Relaxed structures from a DFT study of interstitial Si in GeTe (R3m)

They can include metastable forms and reference structures, such as a clean host or a free molecule. Learned potentials proposed many of the starting structures, and made any amorphous part.

A periodic cell (Ge50SiTe50, charge +3, atomic moments summing to 0.5 μB), relaxed in r2SCAN+rVV10:
101
Lattice="10.4285 -6.0209 -7.205 0 12.0418 -7.205 10.4285 6.0209 7.205" pbc="T T T"
Ge 8.178 7.117 -11.063
Ge 12.666 7.116 -11.058
Ge 10.423 3.342 -11.044
Te 10.413 6.04 -9.609
Te 8.317 9.734 -9.518
Te 12.514 9.737 -9.523
Te 10.417 -1.156 -9.382
Te 8.347 2.461 -9.429
Te 12.488 2.458 -9.429
Te 6.215 6.075 -9.434
Te 14.614 6.074 -9.429
Te 4.151 9.697 -9.399
Te 16.682 9.697 -9.394
Si 10.417 8.45 -8.789
Ge 10.425 1.165 -7.308
Ge 8.344 4.75 -7.299
Ge 12.498 4.75 -7.294
Ge 6.238 8.413 -7.265
Ge 14.61 8.415 -7.264
Ge 10.42 8.445 -6.439
Te 10.414 -3.523 -5.797
Te 8.356 0.069 -5.807
Te 12.478 0.069 -5.802
Te 6.264 3.669 -5.802
Te 10.413 3.679 -5.815
Te 14.568 3.67 -5.798
Te 4.179 7.28 -5.788
Te 16.657 7.281 -5.788
Te 2.095 10.9 -5.793
Te 6.254 10.896 -5.784
Te 14.581 10.899 -5.784
Te 18.738 10.901 -5.792
Te 10.417 11.005 -5.681
Te 8.225 7.25 -5.594
Te 12.609 7.251 -5.592
Ge 6.043 -1.171 -3.821
Ge 14.8 -1.175 -3.82
Ge 10.417 -1.089 -3.846
Ge 8.329 2.367 -3.671
Ge 12.513 2.367 -3.672
Ge 2.085 5.928 -3.654
Ge 18.762 5.928 -3.656
Ge 4.17 9.571 -3.674
Ge 16.677 9.572 -3.675
Ge 6.279 13.193 -3.667
Ge 14.561 13.191 -3.672
Ge 4.151 2.373 -3.638
Ge 16.693 2.37 -3.634
Ge 6.238 5.945 -3.592
Ge 10.428 5.919 -3.621
Ge 14.609 5.948 -3.595
Ge 8.287 9.566 -3.563
Ge 12.56 9.566 -3.566
Ge 10.422 13.265 -3.524
Te 2.075 1.26 -2.17
Te 6.241 1.256 -2.2
Te 10.413 1.289 -2.211
Te 14.587 1.254 -2.199
Te 18.757 1.259 -2.167
Te 16.692 4.855 -2.152
Te 4.143 4.856 -2.147
Te 8.324 4.855 -2.15
Te 12.514 4.854 -2.148
Te 6.21 8.462 -2.131
Te 10.42 8.46 -2.135
Te 14.626 8.463 -2.132
Te 8.321 12.119 -2.129
Te 12.511 12.118 -2.127
Te 10.418 15.751 -2.121
Ge 4.186 -0.06 -0.078
Ge 16.662 -0.057 -0.076
Ge 8.309 -0.034 -0.075
Ge 12.54 -0.033 -0.077
Ge 6.282 3.545 -0.077
Ge 14.56 3.542 -0.078
Ge 2.086 3.571 -0.067
Ge 18.756 3.569 -0.066
Ge 4.175 7.182 -0.058
Ge 16.669 7.182 -0.063
Ge 10.423 10.694 -0.065
Ge 14.596 10.767 -0.052
Ge 12.524 14.357 -0.05
Ge 10.419 3.549 -0.05
Ge 8.37 7.166 -0.04
Ge 12.47 7.167 -0.042
Ge 6.245 10.768 -0.05
Ge 8.324 14.355 -0.049
Te 8.337 2.449 1.418
Te 12.491 2.45 1.418
Te 4.168 2.466 1.414
Te 16.659 2.465 1.414
Te 6.231 6.064 1.437
Te 10.416 6.061 1.439
Te 14.606 6.062 1.433
Te 8.327 9.664 1.428
Te 12.505 9.663 1.428
Te 10.418 13.247 1.417
Ge 8.362 4.777 3.582
Ge 12.485 4.779 3.579
Ge 10.423 8.363 3.562
Ge 10.423 6.011 7.186

A periodic cell (Ge50SiTe50, charge +2), relaxed in r2SCAN+rVV10:
101
Lattice="10.4285 -6.0209 -7.205 0 12.0418 -7.205 10.4285 6.0209 7.205" pbc="T T T"
Ge 10.428 3.607 -10.771
Ge 8.344 7.246 -10.766
Ge 12.51 7.226 -10.819
Te 16.655 9.619 -9.494
Te 10.422 -1.19 -9.371
Te 14.59 6.02 -9.375
Te 4.186 9.645 -9.378
Te 12.505 9.644 -9.375
Te 8.339 2.392 -9.318
Te 12.544 2.391 -9.33
Te 6.233 6.036 -9.324
Te 10.436 6.03 -9.319
Te 8.334 9.718 -9.286
Si 19.097 10.825 -7.803
Ge 14.603 8.439 -7.27
Ge 8.352 11.983 -7.252
Ge 10.415 1.201 -7.23
Ge 14.568 1.227 -7.23
Ge 8.349 4.808 -7.192
Ge 12.51 4.821 -7.229
Ge 6.244 8.426 -7.234
Ge 10.44 8.402 -7.233
Ge 16.675 12.035 -7.085
Te 10.424 -3.602 -5.778
Te 8.342 -0.022 -5.786
Te 12.503 0.006 -5.762
Te 10.423 3.606 -5.754
Te 14.595 3.622 -5.766
Te 4.143 7.24 -5.786
Te 12.528 7.227 -5.78
Te 16.687 7.24 -5.784
Te 2.108 10.838 -5.786
Te 6.25 10.839 -5.773
Te 10.432 10.827 -5.782
Te 6.228 3.599 -5.739
Te 8.331 7.234 -5.748
Te 14.579 10.807 -5.729
Te 18.687 10.888 -5.244
Ge 14.567 -1.194 -3.674
Ge 16.642 2.44 -3.673
Ge 10.453 13.135 -3.725
Ge 6.224 13.231 -3.683
Ge 6.284 -1.179 -3.602
Ge 10.414 -1.17 -3.581
Ge 4.24 2.448 -3.645
Ge 8.366 2.424 -3.629
Ge 12.547 2.399 -3.598
Ge 2.095 6.018 -3.622
Ge 6.273 6.02 -3.632
Ge 10.431 6.003 -3.625
Ge 14.576 6.024 -3.596
Ge 18.773 6.03 -3.621
Ge 4.184 9.625 -3.608
Ge 8.349 9.578 -3.626
Ge 12.518 9.602 -3.602
Ge 16.653 9.612 -3.554
Ge 14.61 13.248 -3.622
Te 10.503 15.603 -2.382
Te 18.761 1.247 -2.301
Te 2.036 1.186 -2.165
Te 6.252 1.239 -2.163
Te 4.17 4.814 -2.172
Te 8.34 4.82 -2.164
Te 16.68 4.828 -2.169
Te 6.259 8.424 -2.16
Te 10.405 8.415 -2.159
Te 12.516 12.025 -2.176
Te 8.339 12.085 -2.171
Te 10.438 1.223 -2.148
Te 14.628 1.188 -2.146
Te 12.518 4.814 -2.15
Te 14.538 8.394 -2.089
Ge 0.322 0.183 -0.082
Ge 18.76 3.603 -0.089
Ge 8.334 14.222 -0.112
Ge 12.516 14.446 -0.091
Ge 4.221 0.012 -0.036
Ge 12.529 -0.006 -0.031
Ge 6.259 3.626 -0.016
Ge 10.43 3.619 -0.016
Ge 14.614 3.604 -0.036
Ge 2.108 3.655 -0.029
Ge 8.349 7.237 -0.017
Ge 12.549 7.239 -0.036
Ge 16.704 7.214 -0.022
Ge 6.25 10.826 -0.025
Ge 10.433 10.824 -0.038
Ge 14.588 10.844 -0.021
Te 4.17 2.421 1.43
Te 8.339 2.423 1.427
Te 12.521 2.409 1.421
Te 6.251 6.038 1.435
Te 10.428 6.032 1.43
Te 14.606 6.012 1.422
Te 8.339 9.648 1.431
Te 12.497 9.65 1.433
Te 10.42 13.258 1.404
Te 16.704 2.421 1.457
Ge 8.326 4.779 3.35
Ge 12.606 4.833 3.487
Ge 10.422 8.469 3.523

A periodic cell (Ge50SiTe50, charge +4), relaxed in r2SCAN+rVV10:
101
Lattice="10.4285 -6.0209 -7.205 0 12.0418 -7.205 10.4285 6.0209 7.205" pbc="T T T"
Ge 10.43 3.318 -11.056
Ge 8.187 7.127 -11.031
Ge 12.675 7.129 -11.031
Te 10.43 6.016 -9.526
Te 8.336 9.647 -9.505
Te 12.525 9.649 -9.505
Te 10.43 -1.196 -9.365
Te 8.356 2.402 -9.413
Te 12.506 2.402 -9.414
Te 6.231 6.011 -9.412
Te 14.633 6.013 -9.413
Te 4.162 9.664 -9.404
Te 16.7 9.663 -9.405
Si 10.432 8.431 -8.78
Ge 10.431 1.227 -7.267
Ge 8.36 4.795 -7.255
Ge 12.501 4.795 -7.256
Ge 6.238 8.47 -7.259
Ge 14.622 8.47 -7.259
Ge 6.27 1.236 -7.23
Ge 14.594 1.238 -7.229
Ge 10.43 8.44 -6.437
Te 10.431 -3.596 -5.775
Te 8.37 0.014 -5.777
Te 12.495 0.016 -5.777
Te 6.276 3.632 -5.776
Te 10.43 3.628 -5.771
Te 14.585 3.633 -5.776
Te 4.188 7.234 -5.775
Te 16.673 7.234 -5.776
Te 6.265 10.845 -5.776
Te 14.598 10.845 -5.775
Te 2.101 10.863 -5.773
Te 18.759 10.863 -5.774
Te 8.25 7.184 -5.64
Te 12.61 7.184 -5.64
Te 10.431 10.955 -5.638
Ge 5.999 -1.057 -3.837
Ge 14.861 -1.058 -3.838
Ge 10.432 -1.02 -3.793
Ge 4.186 9.626 -3.652
Ge 16.676 9.626 -3.654
Ge 4.143 2.434 -3.618
Ge 8.333 2.423 -3.648
Ge 12.527 2.423 -3.647
Ge 16.719 2.433 -3.617
Ge 2.095 5.991 -3.62
Ge 6.229 6.005 -3.552
Ge 10.431 5.968 -3.563
Ge 14.632 6.005 -3.552
Ge 18.765 5.992 -3.621
Ge 8.297 9.668 -3.554
Ge 12.565 9.669 -3.553
Ge 6.28 13.26 -3.65
Ge 14.583 13.259 -3.648
Ge 10.432 13.307 -3.546
Te 2.084 1.222 -2.155
Te 6.238 1.207 -2.203
Te 14.623 1.207 -2.204
Te 18.779 1.22 -2.155
Te 10.43 1.25 -2.191
Te 4.151 4.812 -2.137
Te 8.328 4.799 -2.131
Te 12.533 4.8 -2.128
Te 16.711 4.812 -2.138
Te 6.232 8.431 -2.123
Te 10.431 8.439 -2.121
Te 14.631 8.43 -2.124
Te 8.339 12.083 -2.122
Te 12.524 12.084 -2.122
Te 10.431 15.7 -2.132
Ge 4.191 0.001 -0.055
Ge 8.315 0.013 -0.051
Ge 12.546 0.014 -0.051
Ge 16.669 0.002 -0.057
Ge 0.002 0.029 -0.02
Ge 2.072 3.612 -0.028
Ge 6.293 3.601 -0.026
Ge 10.432 3.624 -0.02
Ge 14.571 3.601 -0.029
Ge 18.79 3.61 -0.029
Ge 8.409 7.266 -0.04
Ge 12.455 7.266 -0.041
Ge 10.432 10.744 -0.047
Ge 6.256 10.839 -0.028
Ge 14.605 10.838 -0.029
Ge 8.318 14.426 -0.022
Ge 12.542 14.426 -0.021
Te 4.171 2.404 1.425
Te 8.351 2.407 1.433
Te 12.513 2.407 1.433
Te 16.69 2.403 1.425
Te 6.265 6.03 1.433
Te 10.433 6.036 1.443
Te 14.598 6.031 1.432
Te 8.346 9.633 1.438
Te 12.517 9.632 1.438
Te 10.43 13.231 1.434
Ge 8.383 4.843 3.588
Ge 12.479 4.844 3.588
Ge 10.431 8.439 3.587

A periodic cell (Ge50SiTe50, charge +1, atomic moments summing to 0.6 μB), relaxed in r2SCAN+rVV10:
101
Lattice="10.4285 -6.0209 -7.205 0 12.0418 -7.205 10.4285 6.0209 7.205" pbc="T T T"
Ge 12.501 7.222 -10.811
Ge 10.479 3.575 -10.723
Ge 8.337 7.308 -10.699
Te 16.628 9.606 -9.494
Te 10.435 -1.198 -9.365
Te 14.593 6.01 -9.374
Te 4.179 9.636 -9.372
Te 12.501 9.634 -9.373
Te 8.338 2.366 -9.277
Te 6.221 6.039 -9.269
Te 10.458 6.04 -9.267
Te 12.605 2.352 -9.242
Te 8.338 9.748 -9.245
Ge 14.605 8.437 -7.268
Si 18.762 10.776 -7.347
Ge 12.469 -2.428 -7.218
Ge 10.413 1.198 -7.221
Ge 14.57 1.207 -7.226
Ge 8.342 4.814 -7.197
Ge 12.508 4.829 -7.217
Ge 6.244 8.419 -7.219
Ge 10.435 8.42 -7.218
Ge 8.338 12.028 -7.212
Te 10.38 -3.677 -5.784
Te 8.345 -0.027 -5.765
Te 12.497 -0.022 -5.759
Te 14.609 3.618 -5.757
Te 4.15 7.235 -5.768
Te 12.531 7.236 -5.768
Te 16.701 7.266 -5.774
Te 2.024 10.822 -5.788
Te 6.234 10.843 -5.758
Te 10.443 10.843 -5.755
Te 14.655 10.823 -5.784
Te 6.249 3.604 -5.749
Te 10.435 3.604 -5.744
Te 8.34 7.234 -5.742
Te 18.77 10.847 -4.903
Ge 14.546 -1.202 -3.694
Ge 16.658 2.448 -3.685
Ge 6.224 13.201 -3.697
Ge 10.455 13.202 -3.695
Ge 6.271 -1.187 -3.601
Ge 10.406 -1.19 -3.6
Ge 4.193 2.416 -3.644
Ge 8.341 2.402 -3.619
Ge 12.486 2.413 -3.638
Ge 2.107 6.029 -3.587
Ge 6.25 6.011 -3.615
Ge 10.424 6.008 -3.61
Ge 14.57 6.025 -3.589
Ge 18.769 6.024 -3.605
Ge 4.165 9.611 -3.598
Ge 8.336 9.594 -3.638
Ge 12.512 9.609 -3.598
Ge 14.605 13.245 -3.607
Ge 16.628 9.602 -3.522
Te 18.775 1.261 -2.27
Te 10.484 15.632 -2.285
Te 2.081 1.201 -2.194
Te 6.246 1.212 -2.158
Te 10.433 1.207 -2.153
Te 14.604 1.196 -2.189
Te 4.174 4.797 -2.154
Te 8.336 4.809 -2.153
Te 16.673 4.821 -2.163
Te 6.265 8.425 -2.152
Te 10.412 8.424 -2.153
Te 12.514 12.029 -2.168
Te 8.341 12.059 -2.196
Te 12.507 4.797 -2.148
Te 14.502 8.371 -2.039
Ge 16.565 0.05 -0.183
Ge 18.77 3.59 -0.057
Ge 8.337 14.247 -0.146
Ge 12.504 14.457 -0.06
Ge 4.144 -0.008 -0.017
Ge 12.53 -0.009 -0.017
Ge 6.252 3.618 0.005
Ge 10.424 3.616 0.001
Ge 14.63 3.596 -0.016
Ge 8.338 7.218 -0.001
Ge 12.532 7.232 -0.025
Ge 16.7 7.218 -0.015
Ge 6.248 10.842 -0.018
Ge 10.428 10.84 -0.015
Ge 14.603 10.852 -0.016
Te 16.726 2.348 1.422
Te 4.144 2.399 1.44
Te 12.534 2.401 1.44
Te 14.611 6 1.442
Te 8.34 9.641 1.44
Te 12.503 9.642 1.443
Te 10.408 13.289 1.43
Te 8.339 2.422 1.462
Te 6.259 6.015 1.46
Te 10.415 6.01 1.458
Ge 8.343 4.822 3.48
Ge 12.563 4.822 3.512
Ge 10.451 8.47 3.517
Ge 10.533 6.065 7.009

A periodic cell (Ge50SiTe50, charge -2), relaxed in r2SCAN+rVV10:
101
Lattice="10.4285 -6.0209 -7.205 0 12.0418 -7.205 10.4285 6.0209 7.205" pbc="T T T"
Ge 12.534 7.238 -10.756
Ge 10.539 3.58 -10.691
Ge 8.372 7.369 -10.669
Te 16.671 9.63 -9.455
Te 10.477 -1.182 -9.316
Te 14.64 6.024 -9.325
Te 4.209 9.671 -9.322
Te 12.541 9.668 -9.325
Te 12.681 2.346 -9.165
Te 8.379 2.355 -9.197
Te 6.219 6.081 -9.193
Te 10.529 6.08 -9.188
Te 8.377 9.835 -9.162
Ge 8.379 -2.433 -7.187
Ge 12.484 -2.428 -7.158
Ge 6.303 1.223 -7.182
Ge 10.447 1.22 -7.181
Ge 14.601 1.235 -7.21
Ge 8.376 4.827 -7.178
Ge 4.216 4.851 -7.193
Ge 12.534 4.852 -7.191
Ge 16.708 4.876 -7.164
Ge 6.274 8.428 -7.192
Ge 10.473 8.421 -7.192
Ge 2.091 8.463 -7.195
Ge 14.655 8.463 -7.198
Ge 4.155 12.031 -7.163
Ge 8.376 12.036 -7.189
Ge 12.591 12.036 -7.161
Si 18.793 10.801 -7.013
Te 10.402 -3.707 -5.754
Te 2.001 10.855 -5.755
Te 14.746 10.856 -5.751
Te 8.377 0.001 -5.713
Te 12.536 0.005 -5.703
Te 6.291 3.637 -5.717
Te 10.463 3.635 -5.715
Te 14.638 3.648 -5.706
Te 8.372 7.239 -5.729
Te 4.188 7.25 -5.72
Te 12.562 7.251 -5.718
Te 16.762 7.33 -5.738
Te 6.268 10.851 -5.705
Te 10.479 10.855 -5.707
Te 18.819 10.892 -4.6
Ge 14.58 -1.166 -3.66
Ge 16.663 2.465 -3.656
Ge 6.279 13.195 -3.66
Ge 10.466 13.187 -3.66
Ge 6.317 -1.174 -3.559
Ge 10.434 -1.173 -3.56
Ge 4.206 2.42 -3.618
Ge 8.37 2.411 -3.574
Ge 12.541 2.425 -3.617
Ge 6.272 6.035 -3.564
Ge 10.469 6.036 -3.566
Ge 14.612 6.051 -3.551
Ge 4.194 9.615 -3.557
Ge 8.371 9.635 -3.627
Ge 12.554 9.624 -3.563
Ge 14.638 13.264 -3.55
Ge 18.804 6.041 -3.547
Ge 2.141 6.054 -3.544
Ge 16.655 9.618 -3.49
Te 2.152 1.248 -2.169
Te 14.595 1.249 -2.17
Te 18.804 1.284 -2.238
Te 8.376 11.995 -2.184
Te 10.517 15.656 -2.245
Te 6.281 1.234 -2.107
Te 10.469 1.237 -2.111
Te 4.213 4.821 -2.1
Te 8.374 4.837 -2.102
Te 12.539 4.824 -2.104
Te 16.7 4.837 -2.114
Te 6.303 8.446 -2.108
Te 10.448 8.452 -2.112
Te 12.538 12.046 -2.121
Te 14.501 8.373 -1.979
Ge 16.735 -0.015 -0.28
Ge 8.367 14.422 -0.23
Ge 14.693 3.595 0.047
Ge 8.379 7.242 0.047
Ge 12.584 7.261 -0.013
Ge 10.465 10.899 0.045
Ge 6.289 3.634 0.05
Ge 10.466 3.634 0.051
Te 16.78 2.318 1.458
Te 4.178 2.416 1.489
Te 12.578 2.42 1.493
Te 8.377 2.453 1.52
Te 6.302 6.034 1.511
Te 10.457 6.037 1.508
Te 14.647 6.027 1.499
Te 8.374 9.679 1.488
Te 12.54 9.665 1.497
Te 10.412 13.355 1.475
Ge 8.38 4.842 3.502
Ge 12.596 4.859 3.544
Ge 10.509 8.488 3.551
Ge 10.43 5.99 6.907

A periodic cell (Ge50SiTe50, charge +3, atomic moments summing to 0.5 μB), relaxed in r2SCAN+rVV10:
101
Lattice="10.4285 -6.0209 -7.205 0 12.0418 -7.205 10.4285 6.0209 7.205" pbc="T T T"
Ge 10.416 3.367 -11.023
Ge 8.187 7.126 -11.047
Ge 12.649 7.128 -11.044
Te 10.416 5.97 -9.558
Te 8.294 9.651 -9.547
Te 12.543 9.658 -9.546
Te 10.419 -1.207 -9.384
Te 8.336 2.392 -9.422
Te 12.5 2.392 -9.422
Te 6.22 6.005 -9.436
Te 14.619 6.005 -9.432
Te 4.151 9.652 -9.417
Te 16.685 9.651 -9.416
Si 10.421 8.423 -8.807
Ge 10.42 1.219 -7.277
Ge 8.344 4.79 -7.274
Ge 12.489 4.79 -7.276
Ge 6.227 8.459 -7.279
Ge 14.61 8.461 -7.279
Ge 10.422 8.433 -6.455
Te 10.418 -3.602 -5.789
Te 8.346 0.015 -5.793
Te 12.494 0.014 -5.794
Te 6.259 3.619 -5.798
Te 10.418 3.621 -5.793
Te 14.578 3.621 -5.797
Te 4.17 7.226 -5.796
Te 16.668 7.227 -5.795
Te 2.09 10.846 -5.793
Te 6.255 10.84 -5.799
Te 14.585 10.839 -5.797
Te 18.75 10.844 -5.794
Te 10.421 10.958 -5.651
Te 8.232 7.172 -5.645
Te 12.611 7.169 -5.646
Ge 6.049 -1.093 -3.806
Ge 14.791 -1.093 -3.808
Ge 10.418 -1.04 -3.816
Ge 8.319 2.423 -3.663
Ge 12.517 2.422 -3.664
Ge 4.174 9.616 -3.668
Ge 16.659 9.615 -3.669
Ge 6.271 13.255 -3.667
Ge 14.568 13.256 -3.669
Ge 4.136 2.424 -3.632
Ge 16.697 2.422 -3.633
Ge 2.082 5.986 -3.636
Ge 6.217 6.003 -3.576
Ge 10.424 5.983 -3.584
Ge 14.62 6.002 -3.574
Ge 18.755 5.986 -3.636
Ge 8.301 9.661 -3.578
Ge 12.54 9.661 -3.58
Ge 10.421 13.298 -3.573
Te 2.071 1.213 -2.174
Te 6.233 1.206 -2.21
Te 10.419 1.24 -2.216
Te 14.603 1.204 -2.209
Te 18.764 1.211 -2.174
Te 4.136 4.799 -2.152
Te 16.702 4.798 -2.153
Te 10.419 15.698 -2.153
Te 8.318 4.802 -2.149
Te 12.523 4.801 -2.147
Te 6.227 8.421 -2.146
Te 10.422 8.433 -2.14
Te 14.61 8.42 -2.145
Te 8.332 12.075 -2.143
Te 12.513 12.074 -2.143
Ge 4.174 -0.004 -0.071
Ge 8.308 0.01 -0.075
Ge 12.534 0.01 -0.075
Ge 16.664 -0.004 -0.067
Ge 6.274 3.606 -0.05
Ge 14.565 3.609 -0.051
Ge 4.165 7.244 -0.051
Ge 2.067 3.611 -0.042
Ge 10.422 3.619 -0.043
Ge 18.771 3.612 -0.043
Ge 8.373 7.24 -0.046
Ge 12.472 7.242 -0.046
Ge 16.674 7.243 -0.049
Ge 6.247 10.835 -0.045
Ge 10.419 10.765 -0.046
Ge 14.589 10.833 -0.046
Ge 8.319 14.423 -0.049
Ge 12.519 14.423 -0.048
Te 4.162 2.399 1.409
Te 8.339 2.404 1.407
Te 12.504 2.403 1.407
Te 16.676 2.402 1.408
Te 6.249 6.019 1.421
Te 10.424 6.023 1.425
Te 14.592 6.02 1.422
Te 8.331 9.624 1.423
Te 12.507 9.625 1.424
Te 10.418 13.233 1.417
Ge 8.362 4.837 3.568
Ge 12.475 4.838 3.567
Ge 10.416 8.434 3.568
Ge 10.42 6.038 7.169

A periodic cell (Ge50SiTe50, charge +2), relaxed in r2SCAN+rVV10:
101
Lattice="10.4285 -6.0209 -7.205 0 12.0418 -7.205 10.4285 6.0209 7.205" pbc="T T T"
Ge 10.447 3.545 -10.855
Ge 8.385 7.202 -10.765
Ge 12.525 7.203 -10.762
Te 10.443 -1.138 -9.427
Te 8.373 2.47 -9.375
Te 12.516 2.469 -9.372
Te 6.236 6.066 -9.299
Te 10.45 6.079 -9.297
Te 14.648 6.07 -9.309
Te 4.205 9.691 -9.34
Te 8.336 9.702 -9.291
Te 12.561 9.706 -9.298
Te 16.689 9.694 -9.34
Ge 10.456 -4.241 -8
Ge 10.447 1.121 -7.272
Ge 8.407 4.737 -7.254
Ge 12.495 4.745 -7.241
Ge 10.445 8.318 -7.234
Ge 6.263 8.352 -7.223
Ge 14.625 8.354 -7.227
Ge 8.34 11.996 -7.197
Ge 12.555 11.989 -7.199
Ge 8.395 -2.396 -7.001
Ge 12.518 -2.385 -7.038
Te 10.446 3.643 -5.756
Te 6.297 3.661 -5.779
Te 14.599 3.664 -5.766
Te 8.363 7.265 -5.753
Te 12.528 7.268 -5.752
Te 16.707 7.275 -5.751
Te 2.08 10.875 -5.812
Te 6.225 10.913 -5.771
Te 14.665 10.912 -5.775
Te 18.814 10.879 -5.814
Te 8.369 0.098 -5.719
Te 12.522 0.089 -5.724
Te 4.186 7.276 -5.745
Te 10.443 10.915 -5.713
Te 10.431 -3.452 -5.313
Ge 4.361 2.418 -3.78
Ge 16.544 2.421 -3.763
Ge 2.083 5.971 -3.651
Ge 18.802 5.965 -3.658
Ge 8.356 9.521 -3.658
Ge 12.533 9.528 -3.652
Ge 10.444 13.054 -3.711
Ge 6.282 -1.274 -3.616
Ge 14.62 -1.272 -3.62
Ge 8.382 2.407 -3.564
Ge 12.515 2.41 -3.564
Ge 6.227 5.958 -3.599
Ge 10.444 5.955 -3.635
Ge 14.659 5.959 -3.611
Ge 4.195 9.558 -3.617
Ge 16.694 9.57 -3.611
Ge 6.262 13.175 -3.632
Ge 14.635 13.173 -3.63
Ge 10.447 -1.199 -3.497
Te 2.236 1.236 -2.438
Te 18.671 1.235 -2.426
Te 6.254 8.474 -2.152
Te 10.44 8.47 -2.174
Te 8.368 12.074 -2.187
Te 12.517 12.07 -2.187
Te 6.286 1.279 -2.15
Te 10.443 1.336 -2.079
Te 14.604 1.278 -2.147
Te 4.145 4.851 -2.135
Te 8.343 4.904 -2.135
Te 12.544 4.905 -2.138
Te 16.732 4.859 -2.147
Te 14.633 8.482 -2.15
Te 10.447 15.788 -2.077
Ge 4.202 -0.025 -0.108
Ge 16.701 -0.019 -0.113
Ge 10.452 3.525 -0.052
Ge 6.223 10.787 -0.052
Ge 10.444 10.783 -0.07
Ge 14.687 10.786 -0.067
Ge 8.347 14.305 -0.074
Ge 12.552 14.307 -0.064
Ge 14.64 3.55 -0.046
Ge 6.257 3.553 -0.042
Ge 4.191 7.151 -0.041
Ge 8.354 7.184 -0.016
Ge 12.541 7.189 -0.019
Ge 16.707 7.155 -0.045
Si 10.448 17.496 -0.024
Te 8.347 2.467 1.413
Te 12.547 2.457 1.41
Te 6.261 6.079 1.444
Te 10.447 6.079 1.425
Te 14.631 6.083 1.438
Te 8.367 9.706 1.43
Te 12.52 9.713 1.424
Te 10.444 13.291 1.431
Te 4.193 2.475 1.494
Te 16.691 2.473 1.501
Ge 10.479 8.386 3.254
Ge 8.32 4.736 3.562
Ge 12.577 4.728 3.555

A periodic cell (Ge25SiTe25, charge +2), relaxed in r2SCAN+rVV10:
51
Lattice="0 0 -10.8076 10.4285 6.0209 -3.6025 0 -12.0418 -3.6025" pbc="T T T"
Te 10.384 -3.568 -16.523
Ge 10.427 -1.204 -14.482
Ge 8.299 -4.864 -14.377
Ge 8.36 2.392 -14.353
Te 4.19 -2.392 -12.967
Te 2.09 -6.068 -12.937
Te 6.213 -6.043 -12.903
Te 8.383 -2.381 -12.949
Te 6.289 1.216 -12.945
Te 8.234 4.67 -12.607
Ge 2.173 -10.773 -10.953
Ge 4.237 -7.241 -10.872
Ge 2.144 -3.748 -10.865
Ge 6.11 -3.562 -10.941
Ge 8.344 -0.072 -10.854
Ge 6.27 3.576 -10.852
Ge 4.232 -0.009 -10.84
Ge 10.379 3.516 -10.78
Te 8.461 -4.694 -9.771
Te 2.135 -8.391 -9.359
Te 2.13 -1.226 -9.404
Te 6.299 -8.379 -9.278
Te 0.053 -4.829 -9.312
Te 4.235 -4.803 -9.311
Te 6.268 -1.199 -9.323
Te 8.326 2.352 -9.305
Te 4.129 2.376 -9.227
Ge 0.143 -9.629 -7.52
Ge 8.492 4.821 -7.451
Ge 2.074 -6.086 -7.196
Si 8.897 -5.251 -7.241
Ge 4.166 -2.45 -7.214
Ge 8.236 -2.332 -7.177
Ge 6.255 1.222 -7.215
Ge 6.412 -6.005 -7.053
Te 0.006 -7.257 -5.721
Te 4.142 -7.258 -5.658
Te 2.102 -3.621 -5.695
Te 0.017 0.006 -5.721
Te 4.158 0.03 -5.716
Te 8.368 0.04 -5.705
Te 6.196 -3.552 -5.615
Ge 2.143 -1.262 -3.755
Ge 4.447 2.517 -3.825
Ge 2.161 -8.483 -3.692
Ge 0.026 -5.034 -3.732
Ge 4.149 -4.871 -3.663
Ge 6.259 -1.221 -3.644
Te 0.052 -2.433 -2.214
Te 2.097 1.202 -2.146
Ge 0.556 -0.316 -0.586

A periodic cell (Ge25SiTe25, charge +2), relaxed in r2SCAN+rVV10:
51
Lattice="0 0 -10.8076 10.4285 6.0209 -3.6025 0 -12.0418 -3.6025" pbc="T T T"
Ge 8.127 -4.906 -14.651
Ge 10.395 -1.18 -14.546
Si 10.195 -4.272 -13.175
Te 0.085 -9.602 -13.054
Te 6.331 -6.061 -12.996
Te 2.147 -6.04 -12.952
Te 8.237 -2.285 -13.038
Te 6.248 1.19 -12.955
Te 4.277 -2.496 -12.9
Te 8.408 4.814 -12.916
Ge 1.897 -10.557 -10.864
Ge 4.304 -7.171 -10.86
Ge 6.284 -3.62 -10.903
Ge 8.302 -0.079 -10.896
Ge 10.328 3.376 -10.935
Ge 6.218 3.523 -10.9
Ge 2.096 -3.614 -10.825
Ge 4.176 -0.042 -10.812
Te 2.267 -8.255 -9.425
Te 0.042 -4.857 -9.367
Te 8.442 -4.858 -9.395
Te 8.319 2.3 -9.375
Te 4.277 -4.809 -9.334
Te 6.319 -1.257 -9.335
Te 2.127 -1.223 -9.296
Te 4.213 2.39 -9.341
Te 10.422 5.373 -8.942
Ge 6.231 -6.072 -7.276
Ge 2.126 -6.012 -7.3
Ge 4.054 -2.395 -7.258
Ge 8.307 -2.415 -7.287
Ge 6.127 1.17 -7.19
Ge 10.414 1.172 -7.218
Ge 8.346 4.695 -7.221
Ge 0.091 -9.697 -7.069
Te 0.066 -7.239 -5.793
Te 4.233 -7.24 -5.785
Te 6.308 -3.615 -5.751
Te 2.14 -3.696 -5.736
Te 4.045 0.017 -5.725
Te 8.364 -0.016 -5.735
Te 6.23 3.532 -5.609
Ge 6.061 -1.165 -3.772
Ge 2.109 -8.421 -3.694
Ge 4.16 -4.862 -3.667
Ge 8.318 2.341 -3.67
Ge 4.249 2.431 -3.748
Ge 2.111 -1.297 -3.493
Te 2.167 1.155 -2.114
Te 0.017 -2.483 -2.015
Ge 0.019 -0.034 -0.069
